Relaxed structures: HfSSe

One point defect at a time was put into strained HfSSe: S vacancy; Se-on-S antisite; Se interstitial. The perfect cell has 27 atoms. Its lattice was held, and the atoms relaxed.

A neutral Se-on-S antisite in HfSSe (P3m1), under +1.5% of biaxial strain in the (0001) plane, 27-atom cell, relaxed in PBE+D3(BJ):
{"group": "R3m", "cell": {"a": 11.145, "c": 17.664}, "sites": [["Hf", "9b", 0.221, 0.4421, 0.8856], ["Hf", "9b", 0.222, 0.444, 0.551], ["Hf", "9b", 0.222, 0.111, 0.5517], ["S", "3a", 0, 0, 0.4736], ["S", "3a", 0, 0, 0.8067], ["S", "18c", 0.0002, 0.3329, 0.4734], ["Se", "3a", 0, 0, 0.1305], ["Se", "9b", 0.1107, 0.2215, 0.9759], ["Se", "9b", 0.1108, 0.2216, 0.3092], ["Se", "9b", 0.1109, 0.5555, 0.3096]]}

A neutral Se interstitial in HfSSe (P3m1), under +1.5% of biaxial strain in the (0001) plane, 27-atom cell, relaxed in PBE+D3(BJ):
28
Lattice="0 -6.4344 -5.8878 -5.5724 -3.2172 5.8878 -5.5724 3.2172 -5.8878" pbc="T T T"
Se -5.565 -3.224 -7.345
Hf -3.728 -4.297 -5.765
Hf -5.521 -0.994 -5.841
Hf -7.433 -4.153 -5.636
S -7.438 -2.057 -4.468
S -5.442 1.148 -4.535
S -9.271 -5.435 -4.438
S -5.636 -5.399 -4.405
S -1.878 -5.402 -4.357
S -3.76 -2.143 -4.357
Se -6.917 -1.052 -1.872
Se -8.085 0.97 -1.872
Se -9.258 -3.336 -1.571
Se -3.879 -6.348 -1.479
Se -5.58 -3.402 -1.479
Se -1.853 -3.214 -1.538
Se -3.717 0.01 -1.457
Se -7.45 -6.446 -1.438
Hf -9.11 -0.97 -0.226
Hf -1.763 -1.067 0.047
Hf -3.723 -4.294 0.08
Hf -5.613 -7.509 0.216
Hf -7.452 -4.324 0.216
Hf -5.456 -1.143 0.252
S -3.643 -2.196 1.42
S -7.485 -2.095 1.45
S -5.567 -5.359 1.557
Se -5.661 -3.133 4.316
